Relaxed structures: Te

Films of Te with (0001) faces were cut to different thicknesses. Each has the bulk's composition, and bare surfaces. The in-plane lattice was held at the bulk's, and all atoms relaxed.

The (0001) surface of Te (P3221), 4.0 Å film, relaxed in PBE (VASP):
2
Lattice="4.5105 0 0 -2.2553 3.9062 0 0 0 14.9891" pbc="T T F"
Te 3.854 1.122 6.838
Te -0.955 3.899 8.151

The (0001) surface of Te (P3221), 9.9 Å film, relaxed in PBE (VASP):
5
Lattice="4.5105 0 0 -2.2553 3.9062 0 0 0 20.9564" pbc="T T F"
Te -0.636 1.185 6.914
Te 1.262 0.089 8.546
Te 1.482 2.567 10.478
Te -0.554 1.138 12.41
Te 1.345 0.042 14.043

The (0001) surface of Te (P3221), 15.9 Å film, relaxed in PBE (VASP):
8
Lattice="4.5105 0 0 -2.2553 3.9062 0 0 0 26.9237" pbc="T T F"
Te -0.694 1.238 6.987
Te 1.211 0.136 8.656
Te 1.459 2.598 10.529
Te -0.584 1.176 12.583
Te 1.31 0.082 14.34
Te 1.52 2.562 16.395
Te -0.488 1.117 18.267
Te 1.419 0.018 19.937

The (0001) surface of Te (P3221), 21.9 Å film, relaxed in PBE (VASP):
11
Lattice="4.5105 0 0 -2.2553 3.9062 0 0 0 32.891" pbc="T T F"
Te -0.723 1.303 7.02
Te 1.183 0.203 8.706
Te 1.456 2.723 10.57
Te 3.781 1.158 12.647
Te 1.146 0.057 14.458
Te 1.527 2.645 16.446
Te -0.524 1.022 18.433
Te -0.887 3.854 20.244
Te 1.631 2.623 22.321
Te -0.415 1.126 24.185
Te 1.49 0.025 25.871
